Relaxed structures: Cd3ZnO4

In Cd3ZnO4, one Cd atom in 12 (site 1 of 2) was replaced by Ga, Au or Bi. All runs used one cell of 32 atoms, in which the atoms and the lattice relaxed.

Cd3ZnO4 (Pmn21), relaxed in r2SCAN:
{"group": "Pmn2_1", "cell": {"a": 7.053, "b": 6.116, "c": 5.57}, "sites": [["Cd", "2a", 0, 0.8417, 0.9979], ["Cd", "4b", 0.2477, 0.6694, 0.5], ["O", "2a", 0, 0.174, 0.8547], ["O", "2a", 0, 0.8639, 0.3952], ["O", "4b", 0.233, 0.3229, 0.3976], ["Zn", "2a", 0, 0.1708, 0.5017]]}

Cd3ZnO4 (Pmn21), relaxed in r2SCANh:
{"group": "Pmn2_1", "cell": {"a": 7.038, "b": 6.102, "c": 5.555}, "sites": [["Cd", "2a", 0, 0.8418, 0.9978], ["Cd", "4b", 0.2477, 0.6694, 0.4998], ["O", "2a", 0, 0.1741, 0.8553], ["O", "2a", 0, 0.8634, 0.3951], ["O", "4b", 0.2334, 0.3231, 0.3975], ["Zn", "2a", 0, 0.1708, 0.5017]]}

Cd3ZnO4 (Pmn21), relaxed in HSE06:
{"group": "Pmn2_1", "cell": {"a": 7.055, "b": 6.116, "c": 5.594}, "sites": [["Cd", "2a", 0, 0.8419, 0.999], ["Cd", "4b", 0.248, 0.6692, 0.5005], ["O", "2a", 0, 0.1738, 0.856], ["O", "2a", 0, 0.8616, 0.3941], ["O", "4b", 0.2342, 0.3234, 0.396], ["Zn", "2a", 0, 0.1704, 0.5024]]}

Ga substituting for Cd (site 1 of 2) in Cd3ZnO4 (Pmn21), 1 in 12, relaxed in r2SCAN:
32
Lattice="0 -6.0879 -5.5619 0 6.1095 -5.5855 6.9396 0.0108 -5.5737" pbc="T T T"
O 5.033 -1.969 -11.765
O 3.492 0.869 -11.727
Cd 5.205 -4.064 -11.143
Zn 3.437 -0.995 -11.122
Cd 5.237 2.055 -11.129
O 0 -0.771 -9.252
O 3.475 -1.049 -9.169
O 3.465 5.05 -9.181
O 5.316 -4.086 -8.938
O 1.624 2.013 -8.949
O 5.359 1.99 -8.914
Cd 3.463 -5.113 -8.354
Cd 1.683 -1.984 -8.385
Cd 3.476 0.986 -8.366
Zn 0 1.064 -8.404
Cd 5.256 4.115 -8.397
Cd 5.221 -2.002 -8.299
Cd 1.719 4.097 -8.311
O 0 1.01 -6.452
O 1.907 -1.98 -6.191
O 3.447 0.858 -6.153
O 5.352 -1.828 -6.031
O 1.588 4.271 -6.043
Cd 1.734 -4.075 -5.569
Cd 0 -0.994 -5.577
Cd 1.703 2.044 -5.556
Ga 0 5.172 -5.562
Zn 3.503 -1.006 -5.548
O 0 -0.85 -3.394
O 1.58 1.979 -3.34
Zn 0 0.983 -2.745
O 0 0.775 -0.723

Ga substituting for Cd (site 1 of 2) in Cd3ZnO4 (Pmn21), 1 in 12, relaxed in PBEsol:
32
Lattice="0 -6.0631 -5.5606 0 6.0826 -5.5819 6.9137 0.0097 -5.5713" pbc="T T T"
O 5.02 -1.963 -11.762
O 3.479 0.868 -11.727
Cd 5.184 -4.046 -11.132
Zn 3.427 -0.991 -11.116
Cd 5.219 2.044 -11.121
O 3.461 -1.045 -9.165
O 0 -0.777 -9.242
O 3.452 5.028 -9.176
O 5.293 -4.071 -8.938
O 1.621 2.002 -8.948
O 5.336 1.981 -8.917
Cd 1.679 -1.979 -8.376
Cd 3.465 0.982 -8.357
Zn 0 1.055 -8.399
Cd 5.235 4.093 -8.387
Cd 3.449 -5.091 -8.347
Cd 5.2 -1.997 -8.294
Cd 1.714 4.076 -8.304
O 0 1.004 -6.449
O 1.894 -1.973 -6.191
O 3.434 0.859 -6.156
O 5.32 -1.828 -6.038
O 1.593 4.245 -6.048
Cd 1.73 -4.056 -5.561
Cd 0 -0.991 -5.57
Cd 1.695 2.034 -5.55
Ga 0 5.145 -5.561
Zn 3.487 -1.001 -5.544
O 0 -0.851 -3.394
O 1.577 1.971 -3.345
Zn 0 0.98 -2.743
O 0 0.784 -0.725

Au substituting for Cd (site 1 of 2) in Cd3ZnO4 (Pmn21), 1 in 12, spin-polarized, relaxed in r2SCAN:
32
Lattice="0 -6.0608 -5.6135 0 5.9642 -5.5097 7.1843 -0.0483 -5.5616" pbc="T T T"
O 3.654 0.793 -11.67
O 5.235 -2.125 -11.63
Cd 5.437 -4.27 -11.192
Zn 3.677 -1.082 -11.101
Cd 5.347 1.992 -11.026
O 3.575 -1.108 -9.141
O 3.609 4.904 -9.089
O 5.53 -4.164 -8.975
O 1.655 1.849 -8.923
O 5.501 1.846 -8.814
Cd 5.438 -2.026 -8.514
Cd 1.746 3.986 -8.463
Cd 3.63 -5.096 -8.369
Cd 1.802 -2.04 -8.328
Cd 3.554 0.917 -8.317
Cd 5.382 3.972 -8.276
O 0 -0.895 -8.228
Zn 0 1.039 -8.245
O 0 1.251 -6.269
O 5.174 -1.84 -6.22
O 2.01 4.172 -6.168
O 1.949 -2.077 -6.068
O 3.531 0.841 -6.108
Au 0 4.498 -5.979
Cd 0 -0.955 -5.839
Cd 1.748 -4.222 -5.631
Zn 3.507 -1.033 -5.539
Cd 1.837 2.04 -5.464
O 0 -0.835 -3.605
O 1.683 1.894 -3.253
Zn 0 0.954 -2.829
O 0 0.766 -0.832

Au substituting for Cd (site 1 of 2) in Cd3ZnO4 (Pmn21), 1 in 12, spin-polarized, relaxed in PBEsol:
32
Lattice="0 -5.9759 -5.5649 0 5.9791 -5.5683 7.1093 0.0016 -5.5666" pbc="T T T"
O 5.211 -1.977 -11.716
O 3.625 0.904 -11.683
Cd 5.369 -4.104 -11.139
Zn 3.683 -0.949 -11.059
Cd 5.376 2.037 -11.081
O 3.6 -1.016 -9.109
O 3.509 4.961 -9.111
O 5.46 -4.028 -8.931
O 0 -0.837 -8.922
O 1.649 1.949 -8.932
O 5.456 1.924 -8.883
Cd 1.771 -1.922 -8.375
Zn 0 1.021 -8.383
Cd 5.339 4.055 -8.376
Cd 3.572 -4.961 -8.319
Cd 5.398 -1.932 -8.329
Cd 3.537 1.016 -8.321
Cd 1.712 4.045 -8.331
O 0 1.077 -6.409
O 1.899 -1.979 -6.15
O 5.105 -1.791 -6.084
O 3.484 0.902 -6.116
O 2.004 4.187 -6.085
Au 0 4.512 -5.874
Cd 0 -0.984 -5.684
Cd 1.741 -4.105 -5.572
Zn 3.426 -0.951 -5.492
Cd 1.733 2.035 -5.514
O 0 -0.804 -3.5
O 1.653 1.922 -3.316
Zn 0 1.006 -2.765
O 0 0.836 -0.811

Au substituting for Cd (site 1 of 2) in Cd3ZnO4 (Pmn21), 1 in 12, spin-polarized, relaxed in r2SCANh:
32
Lattice="0 -6.0419 -5.6075 0 5.9453 -5.5035 7.1718 -0.0483 -5.5555" pbc="T T T"
O 3.644 0.79 -11.662
O 5.228 -2.121 -11.609
Cd 5.425 -4.26 -11.172
Zn 3.663 -1.082 -11.089
Cd 5.332 1.985 -11.017
O 3.562 -1.107 -9.131
O 3.61 4.887 -9.079
O 5.518 -4.154 -8.963
O 1.654 1.84 -8.911
O 5.488 1.843 -8.812
Cd 5.424 -2.021 -8.517
Cd 1.748 3.973 -8.465
Cd 3.622 -5.083 -8.359
Cd 1.798 -2.035 -8.306
Cd 3.55 0.911 -8.307
Cd 5.374 3.958 -8.254
O 0 -0.898 -8.208
Zn 0 1.033 -8.226
O 0 1.259 -6.253
O 5.173 -1.834 -6.224
O 1.999 4.16 -6.172
O 1.944 -2.073 -6.054
O 3.528 0.839 -6.106
Au 0 4.502 -5.985
Cd 0 -0.947 -5.829
Cd 1.747 -4.212 -5.616
Zn 3.509 -1.034 -5.533
Cd 1.84 2.034 -5.461
O 0 -0.838 -3.598
O 1.684 1.892 -3.257
Zn 0 0.954 -2.835
O 0 0.764 -0.832

Au substituting for Cd (site 1 of 2) in Cd3ZnO4 (Pmn21), 1 in 12, spin-polarized, relaxed in HSE06:
32
Lattice="0 -6.0605 -5.6705 0 5.9672 -5.5692 7.1654 -0.0467 -5.6199" pbc="T T T"
O 3.636 0.799 -11.809
O 5.221 -2.127 -11.746
Cd 5.413 -4.263 -11.276
Zn 3.65 -1.079 -11.209
Cd 5.328 1.995 -11.148
O 3.554 -1.104 -9.239
O 3.612 4.909 -9.189
O 5.509 -4.165 -9.066
O 1.656 1.849 -9.015
O 5.475 1.862 -8.942
Cd 5.413 -2.028 -8.618
Cd 1.753 3.985 -8.567
Cd 3.613 -5.104 -8.443
Cd 1.801 -2.048 -8.381
Cd 3.552 0.909 -8.392
O 0 -0.91 -8.286
Zn 0 1.026 -8.304
Cd 5.365 3.966 -8.33
O 5.175 -1.845 -6.312
O 0 1.252 -6.321
O 1.99 4.169 -6.262
O 3.53 0.846 -6.189
O 1.944 -2.08 -6.127
Au 0 4.549 -6.085
Cd 0 -0.954 -5.888
Cd 1.752 -4.216 -5.656
Zn 3.515 -1.032 -5.59
Cd 1.837 2.041 -5.528
O 0 -0.847 -3.637
O 1.691 1.908 -3.322
Zn 0 0.961 -2.874
O 0 0.791 -0.849

Bi substituting for Cd (site 1 of 2) in Cd3ZnO4 (Pmn21), 1 in 12, relaxed in r2SCAN:
32
Lattice="0 -6.1393 -5.6073 0 6.091 -5.5549 7.1576 -0.0241 -5.5811" pbc="T T T"
O 3.557 0.794 -11.756
O 5.303 -1.994 -11.706
Cd 5.329 -4.122 -11.176
Zn 3.636 -1.078 -11.158
Cd 5.324 1.93 -11.146
O 3.542 -1.092 -9.195
O 3.615 5.023 -9.168
O 0 -0.846 -9.065
O 5.491 -4.21 -8.969
O 1.667 1.905 -8.943
O 5.513 1.96 -8.918
Cd 5.329 -2.086 -8.458
Cd 3.562 -5.165 -8.417
Cd 3.596 0.951 -8.391
Cd 1.829 4.029 -8.431
Cd 1.782 -2.04 -8.328
Zn 0 1.048 -8.343
Cd 5.375 4.075 -8.302
O 0 -5.152 -6.354
O 0 1.066 -6.378
O 5.118 -2.029 -6.215
O 3.601 0.818 -6.175
O 2.04 4.086 -6.189
O 1.854 -1.97 -6.125
Cd 1.828 -4.098 -5.594
Zn 3.522 -1.053 -5.577
Cd 1.834 1.954 -5.565
Bi 0 5.009 -5.65
Cd 0 -0.948 -5.495
O 0 -0.866 -3.252
O 1.644 1.984 -3.337
Zn 0 1.057 -2.795

Bi substituting for Cd (site 1 of 2) in Cd3ZnO4 (Pmn21), 1 in 12, relaxed in PBEsol:
32
Lattice="0 -6.1205 -5.6106 0 6.0801 -5.5667 7.1023 -0.0202 -5.5887" pbc="T T T"
O 3.527 0.799 -11.78
O 5.257 -1.983 -11.732
Cd 5.283 -4.095 -11.177
Zn 3.602 -1.067 -11.17
Cd 5.285 1.93 -11.158
O 3.517 -1.083 -9.209
O 3.585 5.018 -9.187
O 0 -0.846 -9.057
O 5.446 -4.191 -8.981
O 1.657 1.909 -8.959
O 5.463 1.962 -8.946
Cd 5.29 -2.078 -8.459
Cd 3.534 -5.151 -8.418
Cd 3.568 0.95 -8.396
Cd 1.812 4.022 -8.437
Cd 1.771 -2.038 -8.337
Zn 0 1.045 -8.348
Cd 5.332 4.062 -8.315
O 0 -5.094 -6.377
O 0 1.055 -6.388
O 5.097 -2.028 -6.224
O 3.575 0.819 -6.191
O 2.006 4.072 -6.202
O 1.845 -1.963 -6.144
Bi 0 5.028 -5.652
Cd 1.819 -4.075 -5.588
Zn 3.501 -1.046 -5.581
Cd 1.817 1.95 -5.57
Cd 0 -0.949 -5.499
O 1.639 1.982 -3.357
O 0 -0.861 -3.266
Zn 0 1.059 -2.802
